Relaxed structures: HfGe

In HfGe, every Hf atom was replaced by Zr, Nb or Ta. Each began in the structure of HfGe, and the atoms and the lattice relaxed within its symmetry.

HfGe (Fm-3m), relaxed in PBEsol (GPAW):
{"group": "Fm-3m", "cell": {"a": 5.38}, "sites": [["Ge", "4b", 0, 0, 0.5], ["Hf", "4a", 0, 0, 0]]}

NbGe (Fm-3m), relaxed in PBEsol (GPAW):
{"group": "Fm-3m", "cell": {"a": 5.197}, "sites": [["Ge", "4b", 0, 0, 0.5], ["Nb", "4a", 0, 0, 0]]}

TaGe (Fm-3m), unstable to distortion according to a learned potential, relaxed in PBEsol (GPAW):
{"group": "Fm-3m", "cell": {"a": 5.205}, "sites": [["Ge", "4b", 0, 0, 0.5], ["Ta", "4a", 0, 0, 0]]}

TaGe (Fm-3m), held on the lattice of HfGe, relaxed in PBEsol (GPAW):
{"group": "Fm-3m", "cell": {"a": 5.38}, "sites": [["Ge", "4b", 0, 0, 0.5], ["Ta", "4a", 0, 0, 0]]}
